Computed properties of Sb2CrO6 (P-31m)

The starting structure is that of MnSb2O6 (P-31m), with Mn replaced by Cr.

PBEsol: plane-wave DFT (Quantum ESPRESSO), gave the structure
PET-OMat-S: machine-learned potential, relaxed for itself

Computing times, on virtual CPUs of a shared server
Method | k-points | One run
PBEsol (Quantum ESPRESSO) | 7×7×7 | 92 s on 4 CPUs
PET-OMat-S | n/a | under 1 s on 1 CPU
One run is the wall time to compute the 9-atom cell from scratch, at fixed geometry with those k-points, plus any analysis of its bands, orbitals and charges, which differs between methods.

A machine-learned potential finds that this structure, once disturbed, distorts and gains at least 13 meV per atom. The density of states is a broadened average over interpolated bands, and can be 20% or more from the value at the Fermi level itself. PBEsol often misses the gap of magnetic compounds like this one. The spins were started parallel, and another order may lie lower.

The crystal is trigonal, P-31m (No. 162), with a = 5.247 Å, c = 4.397 Å. Its sites are O 6k (0, 0.3383, 0.254); Cr 1a (0, 0, 0); Sb 2d (1/3, 2/3, 1/2).

At 0 K, PET-OMat-S finds it unstable against strain.

Property | Method and value
Formation energy (eV/atom) | PBEsol gives −1.377
Spin moment per atom (μB) | PBEsol gives 0.42
Volume per atom (Å³) | PBEsol gives 11.65, PET-OMat-S gives 12.57
Density of states within 0.4 eV of E_F (states/eV per atom) | PBEsol gives 0.26

It has no band gap in PBEsol, and the states at the Fermi level are mainly Cr d and O p.